Crystal record: AgZnCdGaTe4 (Pm)

This crystal was built from AgCd2GaSe4 (Pm) by replacing Se by Te, then replacing 50% of the Cd by Zn in an ordered pattern.

How was it computed?
The geometry is from PBEsol (GPAW, 550 eV cutoff) under symmetry constraints. Values from the hybrid HSE12 (VASP) and LDA+U (VASP; U = 7.5 eV on Zn d) follow a separate relaxation.

Computing times, on virtual CPUs of a shared Intel Xeon server
Method | k-points | One run
PBEsol (GPAW) | 3×5×3 | 1.7 min on 2 CPUs
LDA+U (VASP) | 3×5×3 | not given
r2SCAN (GPAW) | 3×5×3 | 4 min on 2 CPUs
HSE12 (VASP) | 2×4×2 | not given
HSE06 (VASP) | 2×4×2 | not given
One run is the wall time to compute the 8-atom cell from scratch, at fixed geometry with those k-points, plus any analysis of its bands, orbitals and charges, which differs between methods. Semilocal runs correct the energies, forces and stresses of HSE12 (VASP) and HSE06 (VASP) for a coarse k-mesh, and a single run's time leaves them out.

Spin-orbit coupling is left out of the properties listed below, though the crystal holds Te. HSE12 is a refit of the screened hybrid HSE06, with more exact exchange.

Where are the atoms?
Monoclinic, Pm (No. 6), with a = 7.224 Å, b = 4.394 Å, c = 7.691 Å, β = 90.2°
Ga 1a (0.513, 0, 0.666)
Te 1a (0.877, 0, 0.658), 1a (0.377, 0, 0.980), 1b (0.905, 1/2, 0.172), 1b (0.367, 1/2, 0.504)
Ag 1a (0.999, 0, 0.991)
Zn 1b (0.983, 1/2, 0.494)
Cd 1b (0.529, 1/2, 0.158)

Zn has 4 Te at 2.54 to 2.77 Å; Cd has 4 Te at 2.72 to 2.91 Å; Ga has 4 Te at 2.61 to 2.73 Å.

What does the calculation predict?
Band gap (eV): PBEsol gives 0.00, HSE12 gives 0.32, LDA+U gives 0.00
Formation energy (eV/atom): PBEsol gives −0.255
Volume per atom (Å³): PBEsol gives 30.52, HSE12 gives 31.57, LDA+U gives 29.53
Bulk modulus (GPa): PBEsol gives 45
Shear modulus (GPa): PBEsol gives 16
Debye temperature from elasticity (K): PBEsol gives 174

It has no band gap in PBEsol. VdW-DF2 in the program VASP disagrees on the volume per atom, giving 35.85 Å³. The hybrid HSE06 in the program VASP disagrees on the formation energy, giving −0.431 eV/atom.

What is known of its stability?
At 0 K, PBEsol finds no imaginary vibration at the zone centre.